Relaxed structures: Fe2CuAl2Ga

In Fe2CuAl2Ga, every Fe atom was replaced by V, Mn, Mo or Ru. Each began in the structure of Fe2CuAl2Ga, and the atoms and the lattice relaxed within its symmetry.

Fe2CuAl2Ga (I4/mmm), spin-polarized, relaxed in PBEsol (VASP):
{"group": "I4/mmm", "cell": {"a": 4.108, "c": 16.961}, "sites": [["Al", "2a", 0, 0, 0], ["Al", "2b", 0, 0, 0.5], ["Al", "4e", 0, 0, 0.3415], ["Cu", "4d", 0, 0.5, 0.25], ["Fe", "8g", 0, 0.5, 0.0841], ["Ga", "4e", 0, 0, 0.16]]}

Ru2CuAl2Ga (I4/mmm), held on the lattice of Fe2CuAl2Ga, relaxed in PBEsol (VASP):
{"group": "I4/mmm", "cell": {"a": 4.108, "c": 16.96}, "sites": [["Al", "2a", 0, 0, 0], ["Al", "2b", 0, 0, 0.5], ["Al", "4e", 0, 0, 0.3352], ["Cu", "4d", 0, 0.5, 0.25], ["Ga", "4e", 0, 0, 0.1683], ["Ru", "8g", 0, 0.5, 0.0871]]}
